Relaxed structures: Ga2Al2PAs3

One point defect at a time was put into Ga2Al2PAs3: Al vacancy (next to 4 As); As-on-P antisite. The perfect cell has 32 atoms. Its lattice was held, and the atoms relaxed.

Ga2Al2PAs3 (P1), relaxed in PBEsol (Quantum ESPRESSO):
32
Lattice="5.3833 -1.9867 6.7665 6.5821 5.96 -0.002 -7.781 1.9867 6.7706" pbc="T T T"
As 0.602 1.987 1.272
Al 3.016 1.986 1.692
As 3.596 3.973 2.982
Ga -0.577 1.987 3.44
Ga 6.005 3.974 3.438
P 6.573 1.987 4.648
P -0.009 0.001 4.65
P -0.009 3.974 4.65
Al 2.325 -0.001 5.067
Al -4.257 1.986 5.069
Al 2.325 3.973 5.067
As 2.983 1.986 6.322
As -3.599 3.973 6.324
As 9.565 3.973 6.32
As 2.983 5.96 6.322
Ga -1.176 0 6.72
Ga 5.406 1.987 6.718
Ga -1.176 3.974 6.72
As -0.597 1.987 8.04
As 5.985 3.974 8.038
As -0.597 5.961 8.04
Al 1.818 1.986 8.46
Al 8.4 3.973 8.458
Al 1.818 5.959 8.46
As 2.398 0 9.75
As -4.184 1.986 9.752
As 2.398 3.973 9.75
Ga -1.776 1.987 10.209
Ga 4.806 3.974 10.207
P -1.208 0.001 11.419
Al 1.126 3.973 11.836
Ga -2.375 0 13.489

A neutral Al vacancy (next to 4 As) in Ga2Al2PAs3 (P1), 32-atom cell, relaxed in PBEsol (Quantum ESPRESSO):
31
Lattice="5.3833 -1.9867 6.7665 6.5821 5.96 -0.002 -7.781 1.9867 6.7706" pbc="T T T"
As 0.591 2.001 1.273
Al 3.021 1.991 1.687
As 3.594 3.99 3.013
Ga -0.651 2.01 3.425
Ga 6.016 3.971 3.443
P -0.011 0.015 4.643
P -0.008 3.978 4.648
P 6.565 1.976 4.661
Al -4.237 1.992 4.985
Al 2.336 0.084 5.12
Al 2.334 3.925 5.134
As -3.578 3.954 6.321
As 9.553 3.972 6.297
As 3.006 5.981 6.325
As 2.823 1.995 6.602
Ga 5.301 1.988 6.713
Ga -1.13 0.051 6.753
Ga -1.123 3.907 6.752
As 5.967 3.967 8.037
As -0.589 5.953 8.037
As -0.309 1.975 8.09
Al 8.395 4.037 8.476
Al 1.838 5.901 8.498
As 2.328 0.221 9.593
As 2.31 3.718 9.578
As -4.142 1.989 9.77
Ga -1.702 1.983 10.164
Ga 4.712 3.957 10.185
P -1.219 -0.015 11.406
Al 1.16 3.95 11.761
Ga -2.38 0.008 13.481

A neutral As-on-P antisite in Ga2Al2PAs3 (P1), 32-atom cell, relaxed in PBEsol (Quantum ESPRESSO):
32
Lattice="5.3833 -1.9867 6.7665 6.5821 5.96 -0.002 -7.781 1.9867 6.7706" pbc="T T T"
As 0.599 1.992 1.252
Al 3.006 1.981 1.688
As 3.579 3.966 2.974
Ga -0.593 2.041 3.403
Ga 5.984 3.92 3.403
As -0.005 0.001 4.649
P 6.576 1.977 4.648
P -0.009 3.984 4.651
Al 2.396 0.001 5.078
Al -4.257 1.987 5.072
Al 2.324 3.971 5.067
As 3 1.998 6.33
As -3.605 3.974 6.323
As 9.577 3.961 6.326
As 2.963 5.959 6.33
Ga 5.418 2.001 6.717
Ga -1.184 3.968 6.711
Ga 5.371 5.96 6.776
As -0.6 1.999 8.048
As -0.598 5.946 8.03
As 5.989 3.972 8.058
Al 1.812 1.992 8.455
Al 8.404 3.978 8.459
Al 1.809 5.954 8.469
As 2.384 0.01 9.745
As -4.166 1.985 9.742
As 2.402 3.971 9.751
Ga -1.765 1.983 10.214
Ga 4.808 3.977 10.218
P -1.206 0 11.423
Al 1.128 3.972 11.831
Ga 4.211 5.951 13.489
